Trigonal In8PAs5Sb2 from first principles

In8PAs5Sb2 was built from Al8PAs5Sb2 (R3m; itself made from AlAs by substitution) by replacing Al by In.

How was it computed?
Structure relaxed by r2SCAN in our DFT code. Relaxed separately: PBEsol (our DFT code).

Computing times, on virtual CPUs of a shared AMD EPYC server
Method | k-points | One run
r2SCAN (our DFT code) | 6×6×6 | 2.6 min on 2 CPUs
PBEsol (our DFT code) | 6×6×6 | 2.9 min on 1 CPU
SCAN (VASP) | 6×6×6 | not given
mBEEF (VASP) | 6×6×6 | not given
HSE12+SOC (our DFT code) | 4×4×4 | 10 min on 16 CPUs
HSE06 (our DFT code) | 4×4×4 | 2.9 min on 8 CPUs
One run is the wall time to compute the 16-atom cell from scratch, at fixed geometry with those k-points, plus any analysis of its bands, orbitals and charges, which differs between methods. Semilocal runs correct the energies, forces and stresses of HSE06 (our DFT code) for a coarse k-mesh, and a single run's time leaves them out.

The formation energy's elemental references include orthorhombic P. For the thermal conductivity, force constants were fitted to randomly displaced supercells, with k-meshes of their own, for the phonons' Boltzmann equation with three-phonon, four-phonon and isotope scattering. The crystal is perfect, ordered and at its 0 K volume, and conduction and scattering by electrons are left out. With r2SCAN or PBEsol, half of about 90 measured crystals came within a fifth and nine in ten within a factor of 2, not counting the softest and most anharmonic, for which no value is given. Where a gap was too narrow for Born charges, long-range dipole forces are left out, which in tests changed a value by up to about 10%. A random alloy can conduct several times less than an ordered one, and tens of times less if its masses differ widely. A learned potential lacks long-range dipole forces, and is typically 10 to 25% from DFT.

Where are the atoms?
The crystal is trigonal (R3m). Its primitive cell in POSCAR format:
In8PAs5Sb2
1.0
-4.3816 0 0
2.1908 -3.7946 0
2.1908 1.2648 28.6612
In P As Sb
8 1 5 2
Direct
0.0065 0.0032 0.0097
0.7546 0.3773 0.1319
0.5026 0.7513 0.2539
0.2505 0.1253 0.3758
0.9945 0.4972 0.4917
0.7422 0.8711 0.6133
0.5004 0.2502 0.7506
0.2483 0.6241 0.8724
0.9348 0.4674 0.4022
0.6929 0.3464 0.0393
0.4409 0.7205 0.1614
0.1889 0.0945 0.2834
0.6809 0.8405 0.5214
0.1869 0.5935 0.7804
0.4346 0.2173 0.6519
0.9406 0.9703 0.9109

What is known of its stability?
At 0 K, r2SCAN finds no imaginary vibration at the zone centre.

What does the calculation predict?
Method | Formation energy (eV/atom) | Volume per atom (Å³) | Mean lattice thermal conductivity at 300 K (W/(m K)) | Bulk modulus (GPa)
r2SCAN | −0.323 | 29.78 | 10.6 | n/a
PBEsol | −0.139 | 29.39 | 8.1 | 52

It has no band gap in r2SCAN. It has none in HSE06 either. The machine-learned potential PET-OMAD-S+D3(BJ) disagrees on the mean lattice thermal conductivity at 300 K, giving 5.0 W/(m K).